Crystal record: Hg2Cd3SSe4 (Imm2)

This crystal was modelled from Mg2Cd3SSe4 (Imm2; itself made from CdSe by substitution) by replacing Mg by Zn, then replacing Zn by Hg.

How was it computed?
We optimised the atoms and lattice with plane-wave PBEsol in our DFT code, keeping the symmetry. We then ran the hybrid HSE06 (VASP) on the result. For comparison we relaxed it with the machine-learned potential PET-OMat-S and r2SCAN (our DFT code).

Computing times, on virtual CPUs of a shared AMD EPYC server
Method | k-points | One run
PBEsol (our DFT code) | 6×6×6 | 1.7 min on 1 CPU
r2SCAN (our DFT code) | 6×6×6 | 2 min on 1 CPU
HSE06 (VASP) | 4×4×4 | not given
r2SCANh (our DFT code) | 4×4×4 | 1.7 min on 6 CPUs
PET-OMat-S | n/a | under 1 s on 1 CPU
One run is the wall time to compute the 10-atom cell from scratch, at fixed geometry with those k-points, plus any analysis of its bands, orbitals and charges, which differs between methods. Semilocal runs correct the energies, forces and stresses of r2SCANh (our DFT code) for a coarse k-mesh, and a single run's time leaves them out.

Spin-orbit coupling is left out of the properties listed below, though the crystal holds Hg. The formation energy's elemental references include the S8 molecule.

Where are the atoms?
The crystal is orthorhombic (Imm2). Its primitive cell in POSCAR format:
Hg2Cd3SSe4
1.0
0 -4.2796 0
0 0 6.0495
-10.6898 2.1398 3.0247
Hg S Se Cd
2 1 4 3
Direct
0.2997 0.7069 0.5993
0.7003 0.3062 0.4007
0 0.2525 0
0.403 0.8475 0.8059
0.597 0.6534 0.1941
0.1973 0.051 0.3945
0.8027 0.4455 0.6055
0.9049 0.0981 0.8098
0.5 0.481 0
0.0951 0.9079 0.1902

Hg has 4 Se at 2.63 to 2.66 Å.

What does the calculation predict?
Property | PBEsol | HSE06 | PET-OMat-S | r2SCAN
Band gap (eV) | 0.00 | 0.80 | n/a | 0.27
Formation energy (eV/atom) | −0.433 | n/a | −0.449 | −0.566
Volume per atom (Å³) | 27.68 | n/a | 29.46 | 28.38
Bulk modulus (GPa) | 53 | n/a | 45 | 52
Shear modulus (GPa) | 15 | n/a | 15 | 15
Debye temperature from elasticity (K) | 170 | n/a | 170 | 169

It has no band gap in PBEsol. The force field Stillinger-Weber disagrees on the Debye temperature from elasticity, giving 223 K.

What is known of its stability?
At 0 K, PBEsol finds no imaginary vibration at the zone centre.